Relaxed structures: FePt3

In FePt3, one Pt atom in 24 (site 2 of 2) was replaced by Co or Ni. All runs used one cell of 32 atoms, in which the atoms and the lattice relaxed.

FePt3 (P4/mmm), spin-polarized, relaxed in r2SCAN:
{"group": "P4/mmm", "cell": {"a": 3.901, "c": 3.851}, "sites": [["Fe", "1a", 0, 0, 0], ["Pt", "1c", 0.5, 0.5, 0], ["Pt", "2e", 0, 0.5, 0.5]]}

FePt3 (P4/mmm), spin-polarized, relaxed in HSE12:
{"group": "P4/mmm", "cell": {"a": 3.899, "c": 3.844}, "sites": [["Fe", "1a", 0, 0, 0], ["Pt", "1c", 0.5, 0.5, 0], ["Pt", "2e", 0, 0.5, 0.5]]}

Co substituting for Pt (site 2 of 2) in FePt3 (P4/mmm), 1 in 24, spin-polarized, relaxed in r2SCAN:
{"group": "I4/mmm", "cell": {"a": 7.789, "c": 15.339}, "sites": [["Co", "2b", 0, 0, 0.5], ["Fe", "8f", 0.25, 0.25, 0.25], ["Fe", "8h", 0.2475, 0.2475, 0.5], ["Pt", "2a", 0, 0, 0], ["Pt", "4c", 0, 0.5, 0], ["Pt", "4d", 0, 0.5, 0.25], ["Pt", "4e", 0, 0, 0.2505], ["Pt", "16n", 0, 0.2472, 0.3778], ["Pt", "16n", 0, 0.2506, 0.1247]]}

Co substituting for Pt (site 2 of 2) in FePt3 (P4/mmm), 1 in 24, spin-polarized, relaxed in PBEsol:
{"group": "I4/mmm", "cell": {"a": 7.72, "c": 15.233}, "sites": [["Co", "2b", 0, 0, 0.5], ["Fe", "8f", 0.25, 0.25, 0.25], ["Fe", "8h", 0.2461, 0.2461, 0.5], ["Pt", "2a", 0, 0, 0], ["Pt", "4c", 0, 0.5, 0], ["Pt", "4d", 0, 0.5, 0.25], ["Pt", "4e", 0, 0, 0.2504], ["Pt", "16n", 0, 0.2471, 0.3776], ["Pt", "16n", 0, 0.2505, 0.1247]]}

Co substituting for Pt (site 2 of 2) in FePt3 (P4/mmm), 1 in 24, spin-polarized, relaxed in HSE06:
{"group": "I4/mmm", "cell": {"a": 7.801, "c": 15.333}, "sites": [["Co", "2b", 0, 0, 0.5], ["Fe", "8f", 0.25, 0.25, 0.25], ["Fe", "8h", 0.2497, 0.2497, 0], ["Pt", "2a", 0, 0, 0], ["Pt", "4c", 0, 0.5, 0], ["Pt", "4d", 0, 0.5, 0.25], ["Pt", "4e", 0, 0, 0.2505], ["Pt", "16n", 0, 0.2476, 0.3776], ["Pt", "16n", 0, 0.2508, 0.1246]]}

Co substituting for Pt (site 2 of 2) in FePt3 (P4/mmm), 1 in 24, spin-polarized, relaxed in HSE12 (doubtful):
{"group": "I4/mmm", "cell": {"a": 7.811, "c": 15.288}, "sites": [["Co", "2b", 0, 0, 0.5], ["Fe", "8f", 0.25, 0.25, 0.25], ["Fe", "8h", 0.2492, 0.2492, 0], ["Pt", "2a", 0, 0, 0], ["Pt", "4c", 0, 0.5, 0], ["Pt", "4d", 0, 0.5, 0.25], ["Pt", "4e", 0, 0, 0.2508], ["Pt", "16n", 0, 0.2478, 0.3778], ["Pt", "16n", 0, 0.2506, 0.1245]]}

Ni substituting for Pt (site 2 of 2) in FePt3 (P4/mmm), 1 in 24, spin-polarized, relaxed in r2SCAN:
{"group": "I4/mmm", "cell": {"a": 7.791, "c": 15.306}, "sites": [["Fe", "8f", 0.25, 0.25, 0.25], ["Fe", "8h", 0.2476, 0.2476, 0.5], ["Ni", "2b", 0, 0, 0.5], ["Pt", "2a", 0, 0, 0], ["Pt", "4c", 0, 0.5, 0], ["Pt", "4d", 0, 0.5, 0.25], ["Pt", "4e", 0, 0, 0.2509], ["Pt", "16n", 0, 0.2471, 0.3778], ["Pt", "16n", 0, 0.2505, 0.1249]]}

Ni substituting for Pt (site 2 of 2) in FePt3 (P4/mmm), 1 in 24, spin-polarized, relaxed in PBEsol:
{"group": "I4/mmm", "cell": {"a": 7.727, "c": 15.201}, "sites": [["Fe", "8f", 0.25, 0.25, 0.25], ["Fe", "8h", 0.2474, 0.2474, 0.5], ["Ni", "2b", 0, 0, 0.5], ["Pt", "2a", 0, 0, 0], ["Pt", "4c", 0, 0.5, 0], ["Pt", "4d", 0, 0.5, 0.25], ["Pt", "4e", 0, 0, 0.2507], ["Pt", "16n", 0, 0.2471, 0.3775], ["Pt", "16n", 0, 0.2505, 0.125]]}

Ni substituting for Pt (site 2 of 2) in FePt3 (P4/mmm), 1 in 24, spin-polarized, relaxed in HSE06 (doubtful):
{"group": "I4/mmm", "cell": {"a": 7.81, "c": 15.278}, "sites": [["Fe", "8f", 0.25, 0.25, 0.25], ["Fe", "8h", 0.2499, 0.2499, 0], ["Ni", "2b", 0, 0, 0.5], ["Pt", "2a", 0, 0, 0], ["Pt", "4c", 0, 0.5, 0], ["Pt", "4d", 0, 0.5, 0.25], ["Pt", "4e", 0, 0, 0.2509], ["Pt", "16n", 0, 0.2473, 0.378], ["Pt", "16n", 0, 0.2507, 0.1245]]}

Ni substituting for Pt (site 2 of 2) in FePt3 (P4/mmm), 1 in 24, spin-polarized, relaxed in HSE12 (doubtful):
{"group": "I4/mmm", "cell": {"a": 7.811, "c": 15.263}, "sites": [["Fe", "8f", 0.25, 0.25, 0.25], ["Fe", "8h", 0.2492, 0.2492, 0], ["Ni", "2b", 0, 0, 0.5], ["Pt", "2a", 0, 0, 0], ["Pt", "4c", 0, 0.5, 0], ["Pt", "4d", 0, 0.5, 0.25], ["Pt", "4e", 0, 0, 0.2511], ["Pt", "16n", 0, 0.2474, 0.3782], ["Pt", "16n", 0, 0.2506, 0.1245]]}
